Computed properties of Mn2FeTe3 (R-3c)

The starting structure is that of MnTe (P6_3/mmc), with 1/3 of the Mn replaced by Fe in one ordered arrangement.

How was it computed?
Structure relaxed by PBEsol in the program VASP. Relaxed separately: the machine-learned potential PET-OMat-S.

Computing times, on virtual CPUs of a shared server
Method | k-points | One run
PBEsol (VASP) | 6×6×6 | 3.2 min on 8 CPUs
PET-OMat-S | n/a | under 1 s on 1 CPU
One run is the wall time to compute the 12-atom cell from scratch, at fixed geometry with those k-points, plus any analysis of its bands, orbitals and charges, which differs between methods.

The density of states is a broadened average over interpolated bands, and can be 20% or more from the value at the Fermi level itself. The formation energy's elemental references include antiferromagnetic fcc Mn. The spins were started parallel, and another order may lie lower.

What does the calculation predict?
Formation energy (eV/atom): PBEsol gives 0.009, PET-OMat-S gives −0.038
Spin moment per atom (μB): PBEsol gives 1.31
Volume per atom (Å³): PBEsol gives 18.98, PET-OMat-S gives 21.60
Bulk modulus (GPa): PET-OMat-S gives 33
Density of states within 0.4 eV of E_F (states/eV per atom): PBEsol gives 1.10

It has no band gap in PBEsol, and the states at the Fermi level are mainly Mn d and Fe d. Local-orbital PBE in the program CP2K has no result, as it didn't converge within the allowed steps.

What is known of its stability?
At 0 K, PET-OMat-S finds no imaginary vibration at the zone centre.

Where are the atoms?
The crystal is trigonal (R-3c). Its primitive cell in extended XYZ format, in Å:
12
Lattice="0 -4.1019 5.21 3.5524 2.051 5.21 -3.5524 2.051 5.21" pbc="T T T"
Mn 0 0 13.047
Mn 0 0 10.398
Mn 0 0 2.583
Mn 0 0 5.232
Fe 0 0 0
Fe 0 0 7.815
Te -1.199 -2.026 9.117
Te -2.354 0.025 6.512
Te 2.354 -0.025 9.117
Te 1.199 2.026 6.512
Te -1.155 2.051 9.117
Te 1.155 -2.051 6.512